Relaxed structures: Rh2O3

One point defect at a time was put into Rh2O3: O vacancy; H interstitial. The perfect cell has 40 atoms. Its lattice was held, and the atoms relaxed.

A neutral O vacancy in Rh2O3 (R-3c), 40-atom cell, relaxed in PBE:
{"group": "C2", "cell": {"a": 11.095, "b": 10.351, "c": 7.587, "beta": 95.44}, "sites": [["O", "2a", 0, 0.0993, 0], ["O", "2b", 0, 0.3995, 0.5], ["O", "2b", 0, 0.9001, 0.5], ["O", "4c", 0.0728, 0.3269, 0.1482], ["O", "4c", 0.0742, 0.674, 0.6526], ["O", "4c", 0.0752, 0.8228, 0.1504], ["O", "4c", 0.0753, 0.1749, 0.6497], ["O", "4c", 0.1728, 0.4268, 0.8481], ["O", "4c", 0.1733, 0.9238, 0.8502], ["O", "4c", 0.1735, 0.5755, 0.3462], ["O", "4c", 0.1758, 0.0748, 0.3508], ["O", "4c", 0.2479, 0.6498, 0], ["O", "4c", 0.2499, 0.3501, 0.4981], ["Rh", "4c", 0.099, 0.2502, 0.4], ["Rh", "4c", 0.099, 0.2505, 0.9004], ["Rh", "4c", 0.0991, 0.7458, 0.9076], ["Rh", "4c", 0.0992, 0.7498, 0.4014], ["Rh", "4c", 0.144, 0.5061, 0.0912], ["Rh", "4c", 0.1502, 0.5, 0.5971], ["Rh", "4c", 0.1515, 0.9995, 0.6017], ["Rh", "4c", 0.1519, 0.9992, 0.0991]]}
